Relaxed structures: TiSiP

A uniaxial stress strained TiSiP along [110]. Positive strain is tensile. Indices refer to the conventional cell of the ordered crystal (P4/nmm). The atoms and the rest of the lattice relaxed, so that the only stress is the imposed one.

TiSiP (P4/nmm), +0.5% uniaxial strain along [110], relaxed in r2SCAN (VASP):
{"group": "Cmme", "cell": {"a": 4.788, "b": 4.813, "c": 7.706}, "sites": [["P", "4g", 0, 0.25, 0.6131], ["Si", "4a", 0.25, 0, 0], ["Ti", "4g", 0, 0.25, 0.2711]]}

TiSiP (P4/nmm), +0.5% uniaxial strain along [110], relaxed in PBEsol (VASP):
{"group": "Cmme", "cell": {"a": 4.755, "b": 4.779, "c": 7.615}, "sites": [["P", "4g", 0, 0.25, 0.6119], ["Si", "4a", 0.25, 0, 0], ["Ti", "4g", 0, 0.25, 0.2707]]}

TiSiP (P4/nmm), +1% uniaxial strain along [110], relaxed in r2SCAN (VASP):
{"group": "Cmme", "cell": {"a": 4.786, "b": 4.837, "c": 7.698}, "sites": [["P", "4g", 0, 0.25, 0.6136], ["Si", "4a", 0.25, 0, 0], ["Ti", "4g", 0, 0.25, 0.2712]]}

TiSiP (P4/nmm), +1% uniaxial strain along [110], relaxed in PBEsol (VASP):
{"group": "Cmme", "cell": {"a": 4.754, "b": 4.803, "c": 7.607}, "sites": [["P", "4g", 0, 0.25, 0.6123], ["Si", "4a", 0.25, 0, 0], ["Ti", "4g", 0, 0.25, 0.2708]]}

TiSiP (P4/nmm), +1.5% uniaxial strain along [110], relaxed in r2SCAN (VASP):
{"group": "Cmme", "cell": {"a": 4.785, "b": 4.861, "c": 7.69}, "sites": [["P", "4g", 0, 0.25, 0.6141], ["Si", "4a", 0.25, 0, 0], ["Ti", "4g", 0, 0.25, 0.2713]]}

TiSiP (P4/nmm), +1.5% uniaxial strain along [110], relaxed in PBEsol (VASP):
{"group": "Cmme", "cell": {"a": 4.753, "b": 4.827, "c": 7.599}, "sites": [["P", "4g", 0, 0.25, 0.6128], ["Si", "4a", 0.25, 0, 0], ["Ti", "4g", 0, 0.25, 0.2709]]}

TiSiP (P4/nmm), +1.5% uniaxial strain along [110], other dimensions held, relaxed in r2SCAN (VASP):
{"group": "Cmme", "cell": {"a": 4.789, "b": 4.861, "c": 7.713}, "sites": [["P", "4g", 0, 0.25, 0.614], ["Si", "4a", 0.25, 0, 0], ["Ti", "4g", 0, 0.25, 0.2713]]}

TiSiP (P4/nmm), +1.5% uniaxial strain along [110], other dimensions held, relaxed in PBEsol (VASP):
{"group": "Cmme", "cell": {"a": 4.756, "b": 4.827, "c": 7.623}, "sites": [["P", "4g", 0, 0.25, 0.6125], ["Si", "4a", 0.25, 0, 0], ["Ti", "4g", 0, 0.25, 0.2709]]}
